Computed properties of InSnBi (I4mm)

The starting structure is a calculated one from the Alexandria database (agm001832955).

Method
We optimised the atoms and lattice with plane-wave r2SCAN in our DFT code, keeping the symmetry. We then ran the hybrid HSE06 (our DFT code) on the result. For comparison we relaxed it with PBEsol (our DFT code) and the machine-learned potential PET-OMat-S.

Computing times, on virtual CPUs of a shared AMD EPYC server
Method | k-points | One run
r2SCAN (our DFT code) | 10×10×10 | 52 s on 1 CPU
r2SCAN (VASP) | 10×10×10 | not given
PBEsol (our DFT code) | 10×10×10 | 41 s on 1 CPU
r2SCAN+SOC (our DFT code) | 10×10×10 | 1.7 min on 1 CPU
HSE06 (our DFT code) | 10×10×10 | 55 s on 8 CPUs
HSEsol (our DFT code) | 10×10×10 | 46 s on 8 CPUs
PET-OMat-S | n/a | under 1 s on 1 CPU
One run is the wall time to compute the 3-atom cell from scratch, at fixed geometry with those k-points, plus any analysis of its bands, orbitals and charges, which differs between methods.

The Fermi velocity is from interpolated bands, which at times puts it 10 to 20% too low. HSE06 tends to make a metal's bands too wide and its moments too large, so a GGA is often nearer to measurement. The density of states is a broadened average over interpolated bands, and can be 20% or more from the value at the Fermi level itself.

Structure
The crystal is tetragonal (I4mm). Its primitive cell in extended XYZ format, in Å:
3
Lattice="-3.6742 0 0 0 3.6742 0 1.8371 -1.8371 -6.3475" pbc="T T T"
In 0 0 -0.001
Sn -1.837 1.837 -2.033
Bi 0 0 -4.112

Properties
Property | r2SCAN | HSE06 | PBEsol | PET-OMat-S
Formation energy (eV/atom) | 0.162 | n/a | 0.030 | 0.044
Volume per atom (Å³) | 28.56 | n/a | 27.58 | 29.51
Bulk modulus (GPa) | n/a | n/a | 49 | 43
Density of states at E_F (states/eV per atom) | 0.51 | 0.46 | 0.54 | n/a
Highest phonon at Γ (cm⁻¹) | n/a | n/a | 100 | 101
Mean Fermi velocity (10⁵ m/s) | 10.6 | 11.7 | 10.2 | n/a

It has no band gap in r2SCAN, and the states at the Fermi level are mainly Bi p and Sn p. It has none in HSE06 or HSEsol either.

Stability
At 0 K, PBEsol finds no imaginary vibration at the zone centre. In r2SCAN it is unstable against its elements.